Relaxed structures from a DFT study of Ta on Mo's site in MoTe2 (P63/mmc)

They can include metastable forms and reference structures, such as a clean host or a free molecule. Learned potentials proposed many of the starting structures, and made any amorphous part.

A periodic cell (Mo17TaTe36, charge -1), relaxed in r2SCAN+rVV10:
54
Lattice="10.6266 0 0 5.3133 9.2029 0 0 0 14.1809" pbc="T T T"
Te 1.801 1.006 1.708
Te 5.317 1.021 1.72
Te 8.827 1.007 1.714
Te 3.537 4.087 1.748
Te 7.09 4.089 1.74
Te 10.627 4.13 1.707
Te 5.316 7.163 1.741
Te 8.86 7.162 1.738
Te 12.397 7.163 1.721
Mo 3.559 2.018 3.525
Mo 7.058 2.033 3.524
Ta 10.626 2.042 3.528
Mo 5.314 5.111 3.524
Mo 8.853 5.122 3.525
Mo 12.386 5.137 3.524
Mo 7.093 8.172 3.526
Mo 10.631 8.181 3.524
Mo 14.147 8.16 3.525
Te 1.81 1.001 5.348
Te 5.318 1.019 5.328
Te 8.827 1.004 5.337
Te 3.537 4.087 5.3
Te 7.089 4.089 5.309
Te 10.629 4.127 5.344
Te 5.315 7.162 5.309
Te 8.861 7.16 5.311
Te 12.398 7.162 5.327
Te 3.543 2.045 8.832
Te 7.083 2.045 8.833
Te 10.626 2.045 8.83
Te 5.312 5.111 8.829
Te 8.853 5.111 8.832
Te 12.398 5.111 8.832
Te 7.082 8.178 8.832
Te 10.625 8.18 8.832
Te 14.169 8.179 8.832
Mo 1.776 1.026 10.625
Mo 5.318 1.026 10.628
Mo 8.86 1.026 10.626
Mo 3.548 4.094 10.627
Mo 7.086 4.095 10.627
Mo 10.63 4.094 10.626
Mo 5.317 7.159 10.627
Mo 8.859 7.161 10.627
Mo 12.402 7.161 10.627
Te 3.541 2.043 12.422
Te 7.085 2.044 12.422
Te 10.627 2.043 12.421
Te 5.312 5.111 12.425
Te 8.854 5.11 12.422
Te 12.397 5.111 12.421
Te 7.083 8.179 12.421
Te 10.625 8.178 12.423
Te 14.169 8.179 12.421

A periodic cell (Mo17TaTe36, atomic moments summing to 0.9 μB), relaxed in r2SCAN+rVV10:
54
Lattice="10.6266 0 0 5.3133 9.2029 0 0 0 14.1809" pbc="T T T"
Te 1.801 1.006 1.708
Te 5.317 1.021 1.72
Te 8.827 1.007 1.714
Te 3.537 4.087 1.748
Te 7.09 4.089 1.74
Te 10.627 4.13 1.707
Te 5.316 7.163 1.741
Te 8.86 7.162 1.738
Te 12.397 7.163 1.721
Mo 3.559 2.018 3.525
Mo 7.058 2.033 3.524
Ta 10.626 2.042 3.528
Mo 5.314 5.111 3.524
Mo 8.853 5.122 3.525
Mo 12.386 5.137 3.524
Mo 7.093 8.172 3.526
Mo 10.631 8.181 3.524
Mo 14.147 8.16 3.525
Te 1.81 1.001 5.348
Te 5.318 1.019 5.328
Te 8.827 1.004 5.337
Te 3.537 4.087 5.3
Te 7.089 4.089 5.309
Te 10.629 4.127 5.344
Te 5.315 7.162 5.309
Te 8.861 7.16 5.311
Te 12.398 7.162 5.327
Te 3.543 2.045 8.832
Te 7.083 2.045 8.833
Te 10.626 2.045 8.83
Te 5.312 5.111 8.829
Te 8.853 5.111 8.832
Te 12.398 5.111 8.832
Te 7.082 8.178 8.832
Te 10.625 8.18 8.832
Te 14.169 8.179 8.832
Mo 1.776 1.026 10.625
Mo 5.318 1.026 10.628
Mo 8.86 1.026 10.626
Mo 3.548 4.094 10.627
Mo 7.086 4.095 10.627
Mo 10.63 4.094 10.626
Mo 5.317 7.159 10.627
Mo 8.859 7.161 10.627
Mo 12.402 7.161 10.627
Te 3.541 2.043 12.422
Te 7.085 2.044 12.422
Te 10.627 2.043 12.421
Te 5.312 5.111 12.425
Te 8.854 5.11 12.422
Te 12.397 5.111 12.421
Te 7.083 8.179 12.421
Te 10.625 8.178 12.423
Te 14.169 8.179 12.421

A periodic cell (Mo37TaTe76, atomic moments summing to 0.9 μB), relaxed in r2SCAN+rVV10:
114
Lattice="-12.3977 -9.2029 0 -14.1688 6.1353 0 -7.0844 0 -14.1809" pbc="T T T"
Te -17.675 -8.205 -12.457
Te -19.485 -5.071 -12.455
Te -8.897 0.998 -12.457
Te -26.559 -5.119 -12.443
Te -23.017 -5.118 -12.435
Te -15.95 -5.122 -12.429
Te -28.321 -2.056 -12.443
Te -14.178 -2.054 -12.44
Te -10.643 -2.059 -12.441
Te -24.791 -2.048 -12.441
Te -21.26 -2.028 -12.442
Te -17.713 -2.029 -12.443
Te -26.575 1.014 -12.441
Te -23.029 1.03 -12.44
Te -19.487 1.032 -12.442
Te -15.942 1.022 -12.446
Te -12.414 1.014 -12.443
Te -21.256 4.097 -12.434
Te -17.699 4.078 -12.441
Ta -19.483 -7.157 -10.646
Mo -15.91 -7.178 -10.643
Mo -28.324 -4.098 -10.644
Mo -24.79 -4.092 -10.645
Mo -21.26 -4.059 -10.645
Mo -17.709 -4.056 -10.645
Mo -14.174 -4.096 -10.643
Mo -26.558 -1.028 -10.643
Mo -23.029 -1.01 -10.644
Mo -19.483 -1.009 -10.645
Mo -15.939 -1.016 -10.645
Mo -12.41 -1.028 -10.644
Mo -8.881 -1.047 -10.644
Mo -24.806 2.036 -10.643
Mo -17.708 2.038 -10.644
Mo -14.176 2.042 -10.644
Mo -10.658 2.036 -10.645
Mo -21.255 2.053 -10.643
Mo -19.46 5.093 -10.644
Te -23.018 -5.117 -8.855
Te -15.952 -5.121 -8.857
Te -21.256 4.098 -8.853
Te -17.68 -8.202 -8.832
Te -19.485 -5.071 -8.834
Te -12.405 -5.121 -8.844
Te -28.323 -2.056 -8.844
Te -14.179 -2.053 -8.845
Te -10.644 -2.058 -8.845
Te -24.79 -2.049 -8.846
Te -21.259 -2.028 -8.847
Te -17.713 -2.028 -8.846
Te -23.029 1.03 -8.844
Te -19.486 1.03 -8.845
Te -15.942 1.022 -8.843
Te -12.413 1.014 -8.845
Te -8.896 0.999 -8.832
Te -17.7 4.079 -8.847
Te -14.16 4.084 -8.845
Te -19.481 -7.157 -5.348
Te -15.937 -7.156 -5.345
Te -12.397 -7.158 -5.343
Te -24.795 -4.09 -5.345
Te -21.254 -4.088 -5.347
Te -17.709 -4.089 -5.346
Te -14.167 -4.088 -5.345
Te -10.625 -4.091 -5.344
Te -23.024 -1.022 -5.344
Te -19.481 -1.022 -5.347
Te -15.938 -1.023 -5.345
Te -12.395 -1.024 -5.345
Te -8.853 -1.024 -5.345
Te -5.311 -1.023 -5.345
Te -21.253 2.045 -5.345
Te -17.71 2.045 -5.345
Te -14.168 2.046 -5.345
Te -10.626 2.045 -5.347
Te -15.94 5.112 -5.344
Mo -14.17 -8.18 -3.544
Mo -23.026 -5.113 -3.547
Mo -19.483 -5.112 -3.549
Mo -15.94 -5.111 -3.546
Mo -12.398 -5.113 -3.544
Mo -8.855 -5.113 -3.544
Mo -24.796 -2.046 -3.544
Mo -21.254 -2.044 -3.546
Mo -17.712 -2.045 -3.547
Mo -14.169 -2.044 -3.545
Mo -10.626 -2.046 -3.545
Mo -7.084 -2.047 -3.545
Mo -19.482 1.022 -3.546
Mo -15.941 1.022 -3.546
Mo -12.399 1.022 -3.546
Mo -8.856 1.022 -3.548
Mo -5.314 1.023 -3.548
Mo -17.712 4.09 -3.545
Mo -14.17 4.09 -3.545
Te -15.941 -7.155 -1.747
Te -12.397 -7.157 -1.744
Te -24.795 -4.091 -1.746
Te -21.254 -4.09 -1.749
Te -17.712 -4.089 -1.747
Te -14.168 -4.089 -1.746
Te -10.625 -4.09 -1.745
Te -7.083 -4.091 -1.746
Te -23.025 -1.023 -1.746
Te -19.482 -1.021 -1.748
Te -15.941 -1.021 -1.746
Te -12.397 -1.021 -1.747
Te -8.854 -1.021 -1.748
Te -5.313 -1.02 -1.747
Te -17.711 2.046 -1.747
Te -14.169 2.046 -1.747
Te -10.626 2.046 -1.748
Te -7.084 2.047 -1.749
Te -15.94 5.113 -1.746

A periodic cell (Mo37TaTe76, charge -1), relaxed in r2SCAN+rVV10:
114
Lattice="-12.3977 -9.2029 0 -14.1688 6.1353 0 -7.0844 0 -14.1809" pbc="T T T"
Te -17.679 -8.201 -12.459
Te -19.483 -5.075 -12.459
Te -8.889 1.001 -12.456
Te -26.564 -5.117 -12.437
Te -23.019 -5.116 -12.433
Te -15.946 -5.117 -12.43
Te -28.328 -2.051 -12.441
Te -10.639 -2.055 -12.44
Te -24.792 -2.047 -12.438
Te -21.257 -2.033 -12.441
Te -17.711 -2.035 -12.441
Te -14.175 -2.05 -12.437
Te -26.573 1.017 -12.438
Te -23.029 1.027 -12.438
Te -19.485 1.027 -12.438
Te -15.942 1.022 -12.441
Te -12.411 1.018 -12.439
Te -21.256 4.093 -12.432
Te -17.704 4.08 -12.439
Ta -19.482 -7.159 -10.642
Mo -15.917 -7.168 -10.642
Mo -28.333 -4.095 -10.642
Mo -24.795 -4.092 -10.643
Mo -21.261 -4.066 -10.643
Mo -17.708 -4.065 -10.642
Mo -14.17 -4.093 -10.641
Mo -26.563 -1.029 -10.642
Mo -23.026 -1.015 -10.642
Mo -19.484 -1.016 -10.642
Mo -15.943 -1.018 -10.642
Mo -12.407 -1.027 -10.641
Mo -8.877 -1.045 -10.643
Mo -24.806 2.039 -10.642
Mo -21.257 2.045 -10.641
Mo -17.709 2.04 -10.641
Mo -14.176 2.041 -10.641
Mo -10.655 2.037 -10.643
Mo -19.467 5.093 -10.642
Te -23.02 -5.116 -8.854
Te -15.947 -5.118 -8.853
Te -21.255 4.095 -8.852
Te -17.678 -8.202 -8.825
Te -19.483 -5.074 -8.825
Te -12.403 -5.12 -8.845
Te -28.329 -2.051 -8.843
Te -10.639 -2.055 -8.844
Te -24.791 -2.048 -8.847
Te -21.258 -2.033 -8.844
Te -17.712 -2.034 -8.843
Te -14.176 -2.05 -8.845
Te -23.029 1.027 -8.845
Te -19.485 1.025 -8.846
Te -15.942 1.021 -8.843
Te -12.41 1.017 -8.843
Te -8.89 1.001 -8.83
Te -17.705 4.082 -8.844
Te -14.165 4.088 -8.846
Te -19.482 -7.157 -5.348
Te -15.938 -7.156 -5.344
Te -12.398 -7.159 -5.343
Te -24.795 -4.089 -5.345
Te -21.255 -4.088 -5.345
Te -17.709 -4.089 -5.346
Te -14.168 -4.089 -5.344
Te -10.627 -4.09 -5.344
Te -23.025 -1.023 -5.344
Te -19.482 -1.022 -5.345
Te -15.939 -1.022 -5.345
Te -12.397 -1.024 -5.345
Te -8.855 -1.023 -5.345
Te -5.313 -1.023 -5.345
Te -21.254 2.045 -5.345
Te -17.711 2.045 -5.345
Te -14.168 2.046 -5.345
Te -10.627 2.046 -5.346
Te -15.941 5.113 -5.344
Mo -14.169 -8.18 -3.546
Mo -23.024 -5.112 -3.548
Mo -19.482 -5.111 -3.55
Mo -15.939 -5.111 -3.548
Mo -12.397 -5.112 -3.546
Mo -8.855 -5.113 -3.548
Mo -24.795 -2.046 -3.546
Mo -21.253 -2.044 -3.548
Mo -17.71 -2.044 -3.548
Mo -14.168 -2.044 -3.547
Mo -10.626 -2.045 -3.548
Mo -7.084 -2.046 -3.547
Mo -19.482 1.023 -3.548
Mo -15.939 1.024 -3.548
Mo -12.397 1.023 -3.549
Mo -8.855 1.023 -3.55
Mo -5.313 1.023 -3.549
Mo -17.711 4.091 -3.548
Mo -14.169 4.091 -3.548
Te -15.942 -7.155 -1.751
Te -21.253 -4.09 -1.752
Te -17.711 -4.09 -1.751
Te -14.169 -4.089 -1.751
Te -10.625 -4.09 -1.751
Te -7.084 -4.091 -1.751
Te -19.481 -1.022 -1.752
Te -15.94 -1.021 -1.75
Te -12.397 -1.022 -1.751
Te -8.855 -1.022 -1.752
Te -5.314 -1.022 -1.751
Te -17.711 2.046 -1.752
Te -14.169 2.046 -1.751
Te -10.627 2.045 -1.752
Te -7.084 2.046 -1.753
Te -15.94 5.112 -1.75
Te -12.397 -7.158 -1.748
Te -24.796 -4.092 -1.75
Te -23.025 -1.022 -1.75

A periodic cell (Mo17TaTe36, net moment 1 μB), relaxed in HSE06:
54
Lattice="10.6266 0 0 5.3133 9.2029 0 0 0 14.1809" pbc="T T T"
Te 1.81 1 1.732
Te 8.819 1.002 1.736
Te 10.626 4.136 1.734
Te 5.318 1.02 1.751
Te 3.535 4.088 1.77
Te 7.088 4.092 1.763
Te 5.316 7.161 1.764
Te 8.86 7.161 1.761
Te 12.397 7.165 1.75
Mo 3.562 2.022 3.525
Mo 7.059 2.041 3.526
Ta 10.619 2.035 3.525
Mo 5.308 5.107 3.525
Mo 8.852 5.124 3.526
Mo 12.388 5.138 3.526
Mo 7.093 8.167 3.526
Mo 10.63 8.18 3.525
Mo 14.153 8.158 3.525
Te 1.81 0.999 5.319
Te 5.319 1.018 5.301
Te 8.82 1 5.317
Te 3.536 4.086 5.282
Te 7.088 4.091 5.289
Te 10.627 4.133 5.32
Te 5.316 7.159 5.288
Te 8.861 7.16 5.291
Te 12.398 7.163 5.301
Te 3.543 2.043 8.855
Te 7.085 2.043 8.856
Te 10.627 2.043 8.854
Te 5.313 5.11 8.854
Te 8.856 5.11 8.855
Te 12.399 5.111 8.856
Te 7.085 8.178 8.856
Te 10.627 8.178 8.855
Te 14.17 8.178 8.856
Mo 1.775 1.026 10.626
Mo 5.317 1.025 10.626
Mo 8.861 1.026 10.626
Mo 3.547 4.094 10.626
Mo 7.087 4.094 10.626
Mo 10.631 4.093 10.626
Mo 5.317 7.159 10.626
Mo 8.859 7.161 10.626
Mo 12.401 7.161 10.626
Te 3.542 2.045 12.396
Te 7.084 2.046 12.396
Te 10.626 2.045 12.397
Te 5.312 5.113 12.398
Te 8.854 5.113 12.396
Te 12.397 5.114 12.396
Te 7.083 8.181 12.396
Te 10.626 8.181 12.396
Te 14.169 8.181 12.396

A periodic cell (Mo17TaTe36, charge -1), relaxed in HSE06:
54
Lattice="10.6266 0 0 5.3133 9.2029 0 0 0 14.1809" pbc="T T T"
Te 1.8 1.006 1.729
Te 5.316 1.02 1.742
Te 8.826 1.006 1.735
Te 10.626 4.129 1.728
Te 12.397 7.162 1.743
Te 3.536 4.086 1.77
Te 7.089 4.089 1.761
Te 5.315 7.163 1.763
Te 8.859 7.161 1.76
Mo 3.56 2.019 3.525
Mo 7.058 2.034 3.524
Ta 10.627 2.042 3.528
Mo 5.315 5.111 3.524
Mo 8.854 5.122 3.525
Mo 12.386 5.138 3.524
Mo 7.094 8.173 3.526
Mo 10.631 8.181 3.524
Mo 14.147 8.161 3.525
Te 1.809 1.001 5.326
Te 5.317 1.019 5.306
Te 8.826 1.004 5.315
Te 3.536 4.086 5.278
Te 7.088 4.088 5.287
Te 10.628 4.127 5.322
Te 5.314 7.161 5.287
Te 8.861 7.16 5.29
Te 12.397 7.162 5.305
Te 3.543 2.045 8.854
Te 7.084 2.045 8.854
Te 10.627 2.045 8.851
Te 5.313 5.112 8.851
Te 8.854 5.112 8.854
Te 12.398 5.112 8.854
Te 7.083 8.178 8.853
Te 10.626 8.18 8.854
Te 14.169 8.179 8.854
Mo 1.775 1.025 10.625
Mo 5.317 1.025 10.628
Mo 8.86 1.026 10.626
Mo 3.547 4.094 10.627
Mo 7.086 4.094 10.627
Mo 10.63 4.093 10.626
Mo 5.317 7.158 10.627
Mo 8.859 7.16 10.627
Mo 12.401 7.161 10.627
Te 3.542 2.044 12.4
Te 7.086 2.044 12.4
Te 10.627 2.044 12.4
Te 5.313 5.112 12.403
Te 8.855 5.111 12.4
Te 12.398 5.112 12.4
Te 7.084 8.179 12.4
Te 10.626 8.178 12.401
Te 14.169 8.18 12.399

A periodic cell (Mo17TaTe36, net moment 1 μB), relaxed in DD-RSH-CAM:
54
Lattice="10.6266 0 0 5.3133 9.2029 0 0 0 14.1809" pbc="T T T"
Te 1.813 0.999 1.723
Te 5.318 1.021 1.746
Te 8.817 1.002 1.728
Te 10.627 4.139 1.724
Te 12.397 7.165 1.746
Te 3.535 4.088 1.767
Te 7.089 4.092 1.76
Te 5.316 7.162 1.761
Te 8.86 7.162 1.758
Mo 3.559 2.021 3.525
Mo 7.06 2.038 3.525
Ta 10.62 2.037 3.525
Mo 5.309 5.107 3.525
Mo 8.854 5.123 3.526
Mo 12.385 5.137 3.525
Mo 7.093 8.17 3.525
Mo 10.63 8.18 3.525
Mo 14.152 8.16 3.525
Te 1.813 0.998 5.328
Te 5.319 1.018 5.306
Te 8.818 0.999 5.325
Te 3.537 4.086 5.284
Te 7.089 4.09 5.292
Te 10.628 4.136 5.33
Te 5.317 7.16 5.291
Te 8.861 7.16 5.294
Te 12.399 7.163 5.305
Te 10.627 2.043 8.85
Te 5.313 5.11 8.849
Te 3.543 2.042 8.851
Te 7.085 2.043 8.852
Te 8.856 5.11 8.851
Te 12.398 5.11 8.851
Te 7.085 8.177 8.852
Te 10.627 8.178 8.851
Te 14.17 8.178 8.852
Mo 1.775 1.026 10.626
Mo 5.317 1.026 10.626
Mo 8.861 1.026 10.626
Mo 3.547 4.094 10.627
Mo 7.087 4.094 10.626
Mo 10.631 4.093 10.626
Mo 5.317 7.159 10.626
Mo 8.859 7.161 10.626
Mo 12.402 7.161 10.627
Te 3.541 2.045 12.4
Te 7.083 2.046 12.4
Te 10.626 2.045 12.401
Te 5.311 5.113 12.403
Te 8.854 5.113 12.4
Te 12.396 5.113 12.4
Te 7.083 8.181 12.4
Te 10.625 8.181 12.4
Te 14.168 8.181 12.4

A periodic cell (Mo17TaTe36, charge -1), relaxed in DD-RSH-CAM:
54
Lattice="10.6266 0 0 5.3133 9.2029 0 0 0 14.1809" pbc="T T T"
Te 1.801 1.006 1.725
Te 5.317 1.02 1.738
Te 8.826 1.006 1.731
Te 10.626 4.13 1.724
Te 12.397 7.162 1.739
Te 3.536 4.086 1.766
Te 7.089 4.089 1.757
Te 5.315 7.163 1.759
Te 8.859 7.161 1.756
Mo 3.56 2.019 3.525
Mo 7.058 2.034 3.524
Ta 10.627 2.042 3.528
Mo 5.315 5.111 3.524
Mo 8.854 5.122 3.525
Mo 12.386 5.138 3.524
Mo 7.094 8.173 3.526
Mo 10.631 8.181 3.524
Mo 14.147 8.161 3.525
Te 1.809 1.001 5.33
Te 5.318 1.019 5.31
Te 8.826 1.004 5.319
Te 3.536 4.086 5.282
Te 7.088 4.088 5.291
Te 10.628 4.127 5.326
Te 5.314 7.161 5.291
Te 8.861 7.16 5.294
Te 12.397 7.162 5.309
Te 10.626 2.045 8.847
Te 5.312 5.112 8.847
Te 8.854 5.112 8.85
Te 12.398 5.112 8.85
Te 7.083 8.178 8.849
Te 14.169 8.179 8.85
Te 3.543 2.045 8.85
Te 7.083 2.045 8.851
Te 10.626 8.18 8.85
Mo 1.775 1.025 10.625
Mo 5.317 1.025 10.628
Mo 8.86 1.026 10.626
Mo 3.547 4.094 10.627
Mo 7.086 4.094 10.627
Mo 10.63 4.093 10.626
Mo 5.317 7.158 10.627
Mo 8.859 7.16 10.627
Mo 12.401 7.161 10.627
Te 3.541 2.044 12.404
Te 7.085 2.044 12.404
Te 10.627 2.044 12.404
Te 5.313 5.111 12.407
Te 8.854 5.111 12.404
Te 12.398 5.111 12.404
Te 7.084 8.179 12.404
Te 10.626 8.178 12.405
Te 14.169 8.179 12.403
